TaWMo2 (Imm2)

The starting structure is a calculated one from the Alexandria database (agm003189846).

Method
The geometry is from r2SCAN (our DFT code, 500 eV cutoff) under symmetry constraints. Single-point runs followed with the hybrid HSE06 (our DFT code). Values from PBEsol (our DFT code) and the machine-learned potential SevenNet-l3i5 follow a separate relaxation.

Computing times, on virtual CPUs of a shared AMD EPYC server
Method | k-points | One run
r2SCAN (our DFT code) | 12×12×12 | 2.3 min on 1 CPU
r2SCAN (GPAW) | 12×12×12 | not given
PBEsol (our DFT code) | 12×12×12 | 92 s on 1 CPU
TM (VASP) | 12×12×12 | not given
r2SCAN+SOC (our DFT code) | 12×12×12 | 1.7 min on 2 CPUs
HSE06 (our DFT code) | 11×11×11 | 49 s on 8 CPUs
HISS (our DFT code) | 11×11×11 | 59 s on 8 CPUs
SevenNet-l3i5 | n/a | under 1 s on 1 CPU
One run is the wall time to compute the 4-atom cell from scratch, at fixed geometry with those k-points, plus any analysis of its bands, orbitals and charges, which differs between methods.

The Fermi velocity is from interpolated bands, which at times puts it 10 to 20% too low. HSE06 tends to make a metal's bands too wide and its moments too large, so a GGA is often nearer to measurement. The density of states is a broadened average over interpolated bands, and can be 20% or more from the value at the Fermi level itself.

Structure
The crystal is orthorhombic (Imm2). Its primitive cell in POSCAR format:
TaWMo2
1.0
-3.1865 0 0
0 -4.4994 0
1.5932 -2.2497 4.5185
Mo Ta W
2 1 1
Direct
0.4987 0.5013 0.9973
0.7527 0.7473 0.5054
0.0001 0.9999 0.0002
0.2448 0.2552 0.4896

Properties
Property | Method and value
Formation energy (eV/atom) | r2SCAN gives −0.127, PBEsol gives −0.123, SevenNet-l3i5 gives −0.154
Volume per atom (Å³) | r2SCAN gives 16.20, PBEsol gives 15.91, SevenNet-l3i5 gives 16.41
Bulk modulus (GPa) | PBEsol gives 274, SevenNet-l3i5 gives 270
Density of states at E_F (states/eV per atom) | r2SCAN gives 0.41, HSE06 gives 0.34, PBEsol gives 0.43
Shear modulus (GPa) | PBEsol gives 123, SevenNet-l3i5 gives 68
Debye temperature from elasticity (K) | PBEsol gives 385, SevenNet-l3i5 gives 291
Highest phonon at Γ (cm⁻¹) | PBEsol gives 263, SevenNet-l3i5 gives 222
Mean Fermi velocity (10⁵ m/s) | r2SCAN gives 7.6, HSE06 gives 8.6, PBEsol gives 7.5

It has no band gap in r2SCAN, and the states at the Fermi level are mainly Mo d and W d. It has none in HSE06 or HISS either.

Stability
At 0 K, PBEsol finds no imaginary vibration at the zone centre.